Sc3HfCu2 (P4/mmm)

The starting structure is a calculated one from the Alexandria database (agm003437195).

How was it computed?
Structure relaxed by r2SCAN in our DFT code. Also run on that structure: the hybrid HSE06 (our DFT code) and the hybrid HSEsol+SOC (our DFT code). Relaxed separately: PBEsol (our DFT code).

Computing times, on virtual CPUs of a shared Intel Xeon server
Method | k-points | One run
r2SCAN (our DFT code) | 12×12×4 | 1.9 min on 1 CPU
r2SCAN (VASP) | 12×12×4 | not given
PBEsol (our DFT code) | 12×12×4 | 67 s on 1 CPU
r2SCAN+SOC (our DFT code) | 12×12×4 | 2.5 min on 2 CPUs
HSE06 (our DFT code) | 11×11×4 | 89 s on 8 CPUs
HSEsol+SOC (our DFT code) | 11×11×4 | 5.7 min on 16 CPUs
One run is the wall time to compute the 6-atom cell from scratch, at fixed geometry with those k-points, plus any analysis of its bands, orbitals and charges, which differs between methods.

HSE06 tends to make a metal's bands too wide and its moments too large, so a GGA is often nearer to measurement. HSEsol+SOC tends to make a metal's bands too wide and its moments too large, so a GGA is often nearer to measurement. HSEsol is HSE06's screened hybrid on PBEsol in place of PBE. The density of states is a broadened average over interpolated bands, and can be 20% or more from the value at the Fermi level itself.

Where are the atoms?
The crystal is tetragonal (P4/mmm). Its primitive cell in fractional coordinates:
a, b, c = 3.217, 3.217, 11.03 Å; α, β, γ = 90°, 90°, 90°
Sc 0 0 0
Sc 0 0 0.2962
Sc 0 0 0.7038
Cu 0.5 0.5 0.1466
Cu 0.5 0.5 0.8534
Hf 0.5 0.5 0.5

What is known of its stability?
At 0 K, PBEsol finds no imaginary vibration at the zone centre.

What does the calculation predict?
Property | Method and value
Formation energy (eV/atom) | r2SCAN gives −0.164, PBEsol gives −0.162
Volume per atom (Å³) | r2SCAN gives 19.03, PBEsol gives 18.38
Bulk modulus (GPa) | PBEsol gives 91
Density of states at E_F (states/eV per atom) | r2SCAN gives 0.85, HSE06 gives 0.66, PBEsol gives 0.89, HSEsol+SOC gives 0.62
Shear modulus (GPa) | PBEsol gives 44
Debye temperature from elasticity (K) | PBEsol gives 325
Highest phonon at Γ (cm⁻¹) | PBEsol gives 223

It has no band gap in r2SCAN, and the states at the Fermi level are mainly Sc d and Hf d. It has none in HSE06 or HSEsol+SOC either.